Crystal record: AlMoPt2 (Pmm2)

AlMoPt2 was modelled from WMoPt2 (Pmm2; itself made from MoIr by substitution) by replacing W by Al.

Method
Structure relaxed by r2SCAN in our DFT code. Relaxed separately: the machine-learned potential MACE-MPA-0.

Computing times, on virtual CPUs of a shared Intel Xeon (Granite Rapids) server
Method | k-points | One run
r2SCAN (our DFT code) | 15×9×8 | 3.3 min on 1 CPU
r2SCAN (VASP) | 15×9×8 | not given
r2SCAN+SOC (our DFT code) | 15×9×8 | 9 min on 1 CPU
MACE-MPA-0 | n/a | under 1 s on 1 CPU
One run is the wall time to compute the 4-atom cell from scratch, at fixed geometry with those k-points, plus any analysis of its bands, orbitals and charges, which differs between methods.

The Fermi velocity is from interpolated bands, which at times puts it 10 to 20% too low. The density of states is a broadened average over interpolated bands, and can be 20% or more from the value at the Fermi level itself.

Properties
Property | r2SCAN | MACE-MPA-0
Formation energy (eV/atom) | −0.536 | −0.558
Volume per atom (Å³) | 14.94 | 15.00
Bulk modulus (GPa) | n/a | 246
Density of states at E_F (states/eV per atom) | 0.54 | n/a
Mean Fermi velocity (10⁵ m/s) | 3.7 | n/a

It has no band gap in r2SCAN, and the states at the Fermi level are mainly Mo d and Pt d.

Stability
At 0 K, MACE-MPA-0 finds it unstable, with imaginary vibration in a supercell of 64 atoms (down to 75i cm⁻¹).

Structure
The crystal is orthorhombic (Pmm2). Its primitive cell in extended XYZ format, in Å:
4
Lattice="-2.7409 0 0 0 4.4654 0 0 0 -4.8841" pbc="T T T"
Mo 0 0 -4.015
Al 0 2.233 -0.964
Pt -1.37 0 -1.524
Pt -1.37 2.233 -3.265